Relaxed structures: BaV2CoO8

Films of BaV2CoO8 were cut with (10-10) or (11-20) faces. Each has the bulk's composition, and bare surfaces. Indices refer to the conventional cell of the ordered crystal (P-3). The in-plane lattice was held at the bulk's, and all atoms relaxed.

BaV2CoO8 (P-3), spin-polarized, relaxed in r2SCAN+rVV10:
{"group": "P-3", "cell": {"a": 5.229, "c": 7.14}, "sites": [["Ba", "1a", 0, 0, 0], ["Co", "1b", 0, 0, 0.5], ["O", "2d", "1/3", "2/3", 0.04], ["O", "6g", 0.062, 0.3185, 0.339], ["V", "2d", "1/3", "2/3", 0.2721]]}

The (10-10) surface of BaV2CoO8 (P-3), 13.4 Å film, spin-polarized, relaxed in r2SCAN+rVV10:
36
Lattice="5.2275 0 0 0 7.1422 0 0 0 24.8823" pbc="T T F"
O 4.513 0.938 6.203
O 3.774 3.596 6.659
V 4.906 2.264 7.045
O 1.498 2.139 7.232
Co 2.657 3.26 8.12
O 1.267 4.546 8.076
Ba 2.69 6.926 8.114
O 4.066 1.99 8.528
O 3.723 4.551 9.024
O 0.121 6.602 9.312
V 0.129 4.946 9.378
O 1.929 2.744 9.691
O 2.553 0.393 10.953
O 0.554 4.6 11.027
V 2.608 2.053 11.104
O 4.298 2.399 11.364
Ba 0 0 12.441
O 1.511 2.458 12.372
Co 0 3.571 12.441
O 3.716 4.684 12.51
O 0.93 4.743 13.519
V 2.62 5.089 13.778
O 4.673 2.543 13.856
O 2.675 6.749 13.929
O 3.299 4.399 15.192
V 5.098 2.196 15.504
O 5.107 0.54 15.57
O 1.505 2.591 15.859
O 1.162 5.152 16.355
Ba 2.537 0.216 16.768
O 3.961 2.596 16.806
Co 2.57 3.882 16.762
O 3.729 5.003 17.65
V 0.322 4.878 17.837
O 1.453 3.546 18.223
O 0.715 6.204 18.679

The (11-20) surface of BaV2CoO8 (P-3), 7.7 Å film, spin-polarized, relaxed in r2SCAN:
36
Lattice="7.1172 0 0 0 9.297 0 0 0 20.3959" pbc="T T F"
O 2.457 4.434 6.278
O 3.476 0.001 6.492
O 5.987 1.331 6.709
O 0.932 7.909 6.847
V 4.527 1.232 7.349
V 2.472 8.117 7.374
O 3.909 2.805 7.543
Ba 0.247 5.417 7.498
O 3.088 6.532 7.533
Co 3.42 4.625 7.574
O 4.895 5.097 8.589
O 4.8 0.439 8.923
O 2.273 8.881 8.926
O 2.065 4.235 8.983
O 6.721 6.586 9.821
V 5.134 6.106 10.037
Ba 0 0 10.198
Co 3.559 0 10.198
O 2.916 1.782 10.224
O 4.201 7.515 10.172
V 1.983 3.191 10.359
O 0.396 2.711 10.575
O 5.053 5.062 11.413
O 4.845 0.416 11.469
O 2.317 8.858 11.473
O 2.222 4.2 11.807
Co 3.697 4.672 12.822
O 4.029 2.765 12.863
Ba 6.871 3.88 12.897
O 3.209 6.492 12.853
V 4.645 1.18 13.022
V 2.591 8.065 13.047
O 6.186 1.388 13.549
O 1.13 7.966 13.687
O 3.641 -0.001 13.904
O 4.66 4.863 14.118

The (11-20) surface of BaV2CoO8 (P-3), 7.7 Å film, spin-polarized, relaxed in PBEsol:
36
Lattice="7.0901 0 0 0 8.9117 0 0 0 20.3959" pbc="T T F"
O 5.634 0.837 6.365
O 2.285 3.804 6.485
O 2.95 0.239 6.661
O 2.807 6.171 7.138
V 4.382 1.128 7.298
O 0.558 7.599 7.282
O 4.426 2.905 7.5
Co 3.415 4.392 7.517
V 2.194 7.74 7.464
Ba 0.183 5.018 7.648
O 4.777 5.238 8.5
O 4.757 0.3 8.794
O 2.241 4.267 9.084
O 2.308 8.067 9.139
O 2.688 1.588 9.859
O 6.77 6.122 10.038
V 5.116 5.845 10.104
Ba 0 0 10.198
Co 3.545 0 10.198
V 1.974 3.067 10.292
O 0.32 2.79 10.358
O 4.402 7.323 10.537
O 4.782 0.844 11.256
O 4.849 4.644 11.312
O 2.333 8.612 11.602
O 2.313 3.673 11.896
Ba 6.907 3.893 12.747
V 4.896 1.172 12.932
Co 3.675 4.52 12.879
O 2.664 6.007 12.896
O 6.532 1.312 13.114
V 2.708 7.783 13.098
O 4.284 2.741 13.258
O 4.14 8.673 13.735
O 4.805 5.108 13.911
O 1.456 8.075 14.031

The (11-20) surface of BaV2CoO8 (P-3), 7.7 Å film, spin-polarized, relaxed in r2SCAN+rVV10:
36
Lattice="7.1422 0 0 0 9.0544 0 0 0 20.3959" pbc="T T F"
O 2.41 4.541 6.277
O 3.565 0.039 6.446
O 5.966 1.687 6.815
O 1.154 7.419 6.771
V 2.626 7.862 7.341
V 4.505 1.289 7.38
Ba 0.016 5.012 7.395
O 3.563 6.441 7.484
O 3.606 2.699 7.556
Co 3.373 4.566 7.591
O 4.802 4.734 8.754
O 4.817 0.477 8.938
O 1.916 4.173 8.906
O 2.306 8.593 8.895
O 6.723 6.349 9.695
V 5.166 5.869 10.068
Ba 0 0 10.198
Co 3.571 0 10.198
O 2.895 1.76 10.188
O 4.247 7.294 10.208
V 1.976 3.185 10.328
O 0.42 2.706 10.701
O 4.836 0.461 11.501
O 5.226 4.881 11.49
O 2.326 8.577 11.458
O 2.34 4.32 11.642
Co 3.77 4.488 12.804
O 3.536 6.356 12.84
O 3.58 2.614 12.912
Ba 7.126 4.042 13.001
V 2.637 7.765 13.016
V 4.516 1.192 13.055
O 5.989 1.636 13.625
O 1.176 7.367 13.581
O 3.577 9.015 13.95
O 4.732 4.513 14.119
